Relaxed structures: BaAl2Si2O8

In BaAl2Si2O8, every Ba atom was replaced by Ca or Sr. Each began in the structure of BaAl2Si2O8, and the atoms and the lattice relaxed within its symmetry.

BaAl2Si2O8 (P-3), relaxed in AM05 (SIESTA):
{"group": "P-3", "cell": {"a": 5.314, "c": 7.851}, "sites": [["Al", "2d", "1/3", "2/3", 0.2949], ["Ba", "1a", 0, 0, 0], ["O", "2d", "1/3", "2/3", 0.5142], ["O", "6g", 0.0104, 0.4351, 0.797], ["Si", "2d", "1/3", "2/3", 0.7181]]}

CaAl2Si2O8 (P-3), relaxed in PBEsol (VASP):
{"group": "P-3", "cell": {"a": 5.117, "c": 7.373}, "sites": [["Al", "2d", "1/3", "2/3", 0.2812], ["Ca", "1a", 0, 0, 0], ["O", "2d", "1/3", "2/3", 0.5129], ["O", "6g", 0.0131, 0.388, 0.8083], ["Si", "2d", "1/3", "2/3", 0.7289]]}

CaAl2Si2O8 (P-3), relaxed in AM05 (SIESTA):
{"group": "P-3", "cell": {"a": 5.123, "c": 7.403}, "sites": [["Al", "2d", "1/3", "2/3", 0.2823], ["Ca", "1a", 0, 0, 0], ["O", "2d", "1/3", "2/3", 0.5146], ["O", "6g", 0.0125, 0.3878, 0.8103], ["Si", "2d", "1/3", "2/3", 0.7303]]}

SrAl2Si2O8 (P-3), relaxed in r2SCAN (VASP):
{"group": "P-3", "cell": {"a": 5.2, "c": 7.607}, "sites": [["Al", "2d", "1/3", "2/3", 0.2888], ["O", "2d", "1/3", "2/3", 0.5126], ["O", "6g", 0.0122, 0.4106, 0.7988], ["Si", "2d", "1/3", "2/3", 0.7212], ["Sr", "1a", 0, 0, 0]]}

SrAl2Si2O8 (P-3), relaxed in PBEsol (VASP):
{"group": "P-3", "cell": {"a": 5.199, "c": 7.619}, "sites": [["Al", "2d", "1/3", "2/3", 0.2886], ["O", "2d", "1/3", "2/3", 0.5129], ["O", "6g", 0.012, 0.4064, 0.8003], ["Si", "2d", "1/3", "2/3", 0.7221], ["Sr", "1a", 0, 0, 0]]}

SrAl2Si2O8 (P-3), relaxed in AM05 (SIESTA):
{"group": "P-3", "cell": {"a": 5.213, "c": 7.654}, "sites": [["Al", "2d", "1/3", "2/3", 0.2896], ["O", "2d", "1/3", "2/3", 0.5144], ["O", "6g", 0.0114, 0.4078, 0.8024], ["Si", "2d", "1/3", "2/3", 0.7233], ["Sr", "1a", 0, 0, 0]]}

SrAl2Si2O8 (P-3), held on the lattice of BaAl2Si2O8, relaxed in r2SCAN (VASP):
{"group": "P-3", "cell": {"a": 5.301, "c": 7.814}, "sites": [["Al", "2d", "1/3", "2/3", 0.2932], ["O", "2d", "1/3", "2/3", 0.5127], ["O", "6g", 0.0126, 0.4206, 0.7927], ["Si", "2d", "1/3", "2/3", 0.7169], ["Sr", "1a", 0, 0, 0]]}

SrAl2Si2O8 (P-3), held on the lattice of BaAl2Si2O8, relaxed in PBEsol (VASP):
{"group": "P-3", "cell": {"a": 5.291, "c": 7.822}, "sites": [["Al", "2d", "1/3", "2/3", 0.2927], ["O", "2d", "1/3", "2/3", 0.5128], ["O", "6g", 0.0124, 0.4151, 0.7944], ["Si", "2d", "1/3", "2/3", 0.7177], ["Sr", "1a", 0, 0, 0]]}

SrAl2Si2O8 (P-3), held on the lattice of BaAl2Si2O8, relaxed in AM05 (SIESTA):
{"group": "P-3", "cell": {"a": 5.314, "c": 7.851}, "sites": [["Al", "2d", "1/3", "2/3", 0.2932], ["O", "2d", "1/3", "2/3", 0.5142], ["O", "6g", 0.0119, 0.4175, 0.7969], ["Si", "2d", "1/3", "2/3", 0.719], ["Sr", "1a", 0, 0, 0]]}
